Cubic RbTlCu2H4 from first principles

This crystal was modelled from KCuH2 (I-42d) by replacing 50% of the K by Rb in an ordered pattern, then replacing K by Tl.

VASP relaxed the cell in HSE06, with PBE PAW potentials (H, Cu, Rb_sv, Tl_d), a 520 eV cutoff, Gaussian smearing of 0.1 eV, 25% exact exchange screened at 0.2 1/Å, and energies, forces and stresses corrected to twice the k-points along each axis by r2SCAN's change. That geometry also served for RPA@r2SCAN (VASP). A copy was also relaxed with r2SCAN (VASP).

Computing times, on virtual CPUs of a shared Intel Xeon server
Method | k-points | One run
HSE06 (VASP) | 3×3×3 | not given
r2SCAN (VASP) | 9×9×9 | not given
SCAN (GPAW) | 9×9×9 | 3.5 min on 4 CPUs
r2SCAN-L (VASP) | 9×9×9 | not given
r2SCAN0 (VASP) | 3×3×3 | not given
RPA@r2SCAN (VASP) | n/a | not given
One run is the wall time to compute the 8-atom cell from scratch, at fixed geometry with those k-points, plus any analysis of its bands, orbitals and charges, which differs between methods. Semilocal runs correct the energies, forces and stresses of HSE06 (VASP) and r2SCAN0 (VASP) for a coarse k-mesh, and a single run's time leaves them out. The RPA's time for a cell covers about twenty starts of its program, on the primitive cell and several k-meshes, which count as one run.

Spin-orbit coupling is left out of the properties listed below, though the crystal holds Tl. The RPA's numerical error is about 5 meV per atom in a crystal with a clear gap and 15 in one without, or at times three times that, so it doesn't resolve smaller differences. The HSE06 k-mesh is coarse, which can put its gap about 0.05 eV off.

The crystal is cubic (F-43m). Its primitive cell in extended XYZ format, in Å:
8
Lattice="-2.7378 2.7378 3.8719 2.7378 -2.7378 3.8719 2.7378 2.7378 -3.8719" pbc="T T T"
H 2.738 1.369 0.968
H 1.369 2.738 -0.968
H 0 1.369 4.84
H 1.369 0 2.904
Rb 0 0 0
Tl 0 2.738 1.936
Cu 0 0 3.872
Cu 2.738 0 1.936

Property | HSE06 | r2SCAN | RPA@r2SCAN
Band gap (eV) | 2.35 | 1.64 | n/a
Formation energy (eV/atom) | 0.058 | 0.031 | 0.081
Volume per atom (Å³) | 14.51 | 14.10 | n/a
Harmonic-mean electron mass (m_e) | 0.400 | 0.379 | n/a

In HSE06 the gap is nearly direct. r2SCAN0 typically makes a semiconductor's gap 0.7 eV too wide. The hybrid r2SCAN0 in the program VASP disagrees on the band gap, giving 3.15 eV.

At 0 K, the machine-learned potential PET-OMat-S finds no imaginary vibration in a supercell of 64 atoms. In HSE06 it is unstable against its elements.